Relaxed structures: ZnO

Biaxial strain was applied to ZnO in the (001) plane. Positive strain is tensile. The atoms and the rest of the lattice relaxed, so that the only stress is the imposed one.

ZnO (Fm-3m), -1.6% biaxial strain in the (001) plane, relaxed in PBEsol (VASP):
{"group": "I4/mmm", "cell": {"a": 2.974, "c": 4.359}, "sites": [["O", "2b", 0, 0, 0.5], ["Zn", "2a", 0, 0, 0]]}

ZnO (Fm-3m), -1.6% biaxial strain in the (001) plane, relaxed in PBE+D3(BJ) (CP2K):
{"group": "I4/mmm", "cell": {"a": 2.997, "c": 4.393}, "sites": [["O", "2b", 0, 0, 0.5], ["Zn", "2a", 0, 0, 0]]}

ZnO (Fm-3m), -0.8% biaxial strain in the (001) plane, relaxed in PBEsol (VASP):
{"group": "I4/mmm", "cell": {"a": 2.998, "c": 4.316}, "sites": [["O", "2b", 0, 0, 0.5], ["Zn", "2a", 0, 0, 0]]}

ZnO (Fm-3m), -0.8% biaxial strain in the (001) plane, relaxed in PBE+D3(BJ) (CP2K):
{"group": "I4/mmm", "cell": {"a": 3.021, "c": 4.349}, "sites": [["O", "2b", 0, 0, 0.5], ["Zn", "2a", 0, 0, 0]]}

ZnO (Fm-3m), +0.8% biaxial strain in the (001) plane, relaxed in PBEsol (VASP):
{"group": "I4/mmm", "cell": {"a": 3.046, "c": 4.235}, "sites": [["O", "2b", 0, 0, 0.5], ["Zn", "2a", 0, 0, 0]]}

ZnO (Fm-3m), +0.8% biaxial strain in the (001) plane, relaxed in PBE+D3(BJ) (CP2K):
{"group": "I4/mmm", "cell": {"a": 3.07, "c": 4.268}, "sites": [["O", "2b", 0, 0, 0.5], ["Zn", "2a", 0, 0, 0]]}

ZnO (Fm-3m), +1.6% biaxial strain in the (001) plane, relaxed in PBEsol (VASP):
{"group": "I4/mmm", "cell": {"a": 3.071, "c": 4.198}, "sites": [["O", "2b", 0, 0, 0.5], ["Zn", "2a", 0, 0, 0]]}

ZnO (Fm-3m), +1.6% biaxial strain in the (001) plane, relaxed in PBE+D3(BJ) (CP2K):
{"group": "I4/mmm", "cell": {"a": 3.094, "c": 4.231}, "sites": [["O", "2b", 0, 0, 0.5], ["Zn", "2a", 0, 0, 0]]}

ZnO (Fm-3m), +1.6% biaxial strain in the (001) plane, other dimensions held, relaxed in PBEsol (VASP):
{"group": "I4/mmm", "cell": {"a": 3.071, "c": 4.274}, "sites": [["O", "2b", 0, 0, 0.5], ["Zn", "2a", 0, 0, 0]]}

ZnO (Fm-3m), +1.6% biaxial strain in the (001) plane, other dimensions held, relaxed in PBE+D3(BJ) (CP2K):
{"group": "I4/mmm", "cell": {"a": 3.094, "c": 4.307}, "sites": [["O", "2b", 0, 0, 0.5], ["Zn", "2a", 0, 0, 0]]}
